Monoclinic MgCu7O8 from first principles

MgCu7O8 was built from MgZn7O8 (Cm; itself made from ZnO by substitution) by replacing Zn by Cu.

Method
We optimised the atoms and lattice with plane-wave r2SCAN in VASP, keeping the symmetry. For comparison we relaxed it with PBEsol (VASP) and the machine-learned potential SevenNet-l3i5.

Computing times, on virtual CPUs of a shared Intel Xeon server
Method | k-points | One run
r2SCAN (VASP) | 6×6×6 | 8.4 min on 16 CPUs
PBEsol (VASP) | 6×6×6 | 3.3 min on 6 CPUs
SevenNet-l3i5 | n/a | 1.4 s on 1 CPU
One run is the wall time to compute the 16-atom cell from scratch, at fixed geometry with those k-points, plus any analysis of its bands, orbitals and charges, which differs between methods.

The density of states is a broadened average over interpolated bands, and can be 20% or more from the value at the Fermi level itself.

Structure
Monoclinic, Cm (No. 8), with a = 10.595 Å, b = 6.263 Å, c = 7.582 Å, β = 134.2°
O 4b (0.4817, 0.250, 0.834), 4b (0.3957, 0.254, 0.164), 2a (0.2328, 0, 0.333), 2a (0.6497, 0, 0.673), 2a (0.7271, 0, 0.333), 2a (0.1475, 0, 0.663)
Mg 2a (0.4183, 0, 0.334)
Cu 4b (0.1606, 0.244, 0.831), 4b (0.0782, 0.246, 0.166), 2a (0.8300, 0, 0.671), 2a (0.9098, 0, 0.336), 2a (0.3312, 0, 0.665)

Properties
Formation energy (eV/atom): r2SCAN gives −0.824, PBEsol gives −0.732, SevenNet-l3i5 gives −0.672
Volume per atom (Å³): r2SCAN gives 11.26, PBEsol gives 11.17, SevenNet-l3i5 gives 11.67
Density of states within 0.4 eV of E_F (states/eV per atom): r2SCAN gives 1.01, PBEsol gives 1.02

It has no band gap in r2SCAN, and the states at the Fermi level are mainly Cu d and O p.

Stability
At 0 K, SevenNet-l3i5 finds almost no stiffness against one strain.